Hf4W2BN (P-3m1)

Hf4W2BN was derived from Zr4Mo2CN (P-3m1; itself made from Ti4Al2CN by substitution) by replacing C by B, then replacing Zr by Hf, then replacing Mo by W.

How was it computed?
Structure relaxed by PBE in the program VASP. Relaxed separately: the machine-learned potential MACE-MPA-0.

Computing times, on virtual CPUs of a shared server
Method | k-points | One run
PBE (VASP) | 14×14×3 | 2.7 min on 2 CPUs
r2SCAN (VASP) | 14×14×3 | 7.7 min on 2 CPUs
MACE-MPA-0 | n/a | under 1 s on 1 CPU
One run is the wall time to compute the 8-atom cell from scratch, at fixed geometry with those k-points, plus any analysis of its bands, orbitals and charges, which differs between methods.

A machine-learned potential finds that this structure, once disturbed, distorts and gains at least 46 meV per atom. The density of states is a broadened average over interpolated bands, and can be 20% or more from the value at the Fermi level itself.

Where are the atoms?
The crystal is trigonal (P-3m1). Its primitive cell in JSON:
{"lattice_angstrom": [[3.1428, 0.0, 0.0], [-1.5714, 2.7218, 0.0], [0.0, 0.0, 15.0574]], "species": ["B", "N", "Hf", "Hf", "Hf", "Hf", "W", "W"], "fractional": [[0.0, 0.0, 0.0], [0.0, 0.0, 0.5], [0.6667, 0.3333, 0.4112], [0.3333, 0.6667, 0.5888], [0.3333, 0.6667, 0.901], [0.6667, 0.3333, 0.099], [0.6667, 0.3333, 0.7442], [0.3333, 0.6667, 0.2558]]}

What does the calculation predict?
Formation energy (eV/atom): PBE gives −0.284, MACE-MPA-0 gives −0.347
Volume per atom (Å³): PBE gives 16.10, MACE-MPA-0 gives 16.02
Density of states at E_F (states/eV per atom): PBE gives 1.02

It has no band gap in PBE, and the states at the Fermi level are mainly Hf d and W d.

What is known of its stability?
At 0 K, MACE-MPA-0 finds it unstable against strain.